Relaxed structures: GeSi3O8

One point defect at a time was put into GeSi3O8: O vacancy (next to 1 Ge and 1 Si); Si vacancy (site 1 of 2); Si vacancy (site 2 of 2). The perfect cell has 24 atoms. Its lattice was held, and the atoms relaxed.

A neutral O vacancy (next to 1 Ge and 1 Si) in GeSi3O8 (P-4), 24-atom cell, relaxed in PBEsol (VASP):
23
Lattice="4.9701 0 4.9701 -4.9701 0 4.9701 0 -7.4332 4.9701" pbc="T T T"
O -1.896 -0.879 3.702
O 2.392 -0.943 3.709
O -0.568 -4.725 3.807
O 1.531 -3.223 4.861
Si -2.344 -1.835 4.945
Si 2.421 -1.882 5.031
Ge -0.004 -3.981 5.318
O -1.066 -2.588 5.586
O -3.024 -0.895 6.09
O 1.918 -0.964 6.277
O -1.316 -6.477 6.853
Si -0.129 -5.448 7.25
Si 2.351 -7.427 7.375
O 1.241 -6.243 7.559
O -0.578 -4.535 8.518
O 1.543 -2.922 9.355
Ge 0.057 -3.646 9.89
O -1.016 -2.352 10.323
O 0.365 -4.723 11.215
O -1.202 -6.691 12.079
Si 2.467 -7.428 12.424
Si -0.047 -5.63 12.509
O 1.265 -6.483 12.965

A neutral Si vacancy (site 1 of 2) in GeSi3O8 (P-4), 24-atom cell, spin-polarized, relaxed in PBEsol (VASP):
23
Lattice="4.9701 0 4.9701 -4.9701 0 4.9701 0 -7.4332 4.9701" pbc="T T T"
Si 2.393 -0.02 2.606
O -2.017 -0.902 3.68
O -0.411 -4.705 3.756
O 2.813 -1.035 3.876
O 1.736 -2.972 4.184
Ge 0.228 -3.596 4.95
Si -2.485 -1.79 4.97
O -1.159 -2.632 5.423
O 3.234 -2.972 5.757
O 2.158 -1.035 6.064
O 0.678 -4.587 6.309
O -2.954 -0.902 6.261
O -1.175 -6.488 6.877
Si 2.577 -0.02 7.334
Si 0 -5.516 7.455
O 1.175 -6.488 8.034
O -0.678 -4.587 8.601
O 1.159 -2.632 9.487
Ge -0.228 -3.596 9.96
O 0.411 -4.705 11.155
O -1.276 -6.578 12.133
Si 0 -5.621 12.425
O 1.276 -6.578 12.718

A neutral Si vacancy (site 2 of 2) in GeSi3O8 (P-4), 24-atom cell, spin-polarized, relaxed in PBEsol (VASP):
{"group": "I-4", "cell": {"a": 7.029, "c": 14.866}, "sites": [["Ge", "2a", 0, 0, 0], ["Ge", "2b", 0, 0, 0.5], ["O", "8g", 0.0633, 0.2953, 0.806], ["O", "8g", 0.0636, 0.3195, 0.3118], ["O", "8g", 0.0669, 0.809, 0.568], ["O", "8g", 0.0716, 0.814, 0.0692], ["Si", "2c", 0, 0.5, 0.25], ["Si", "8g", 0.2471, 0.7523, 0.6313]]}
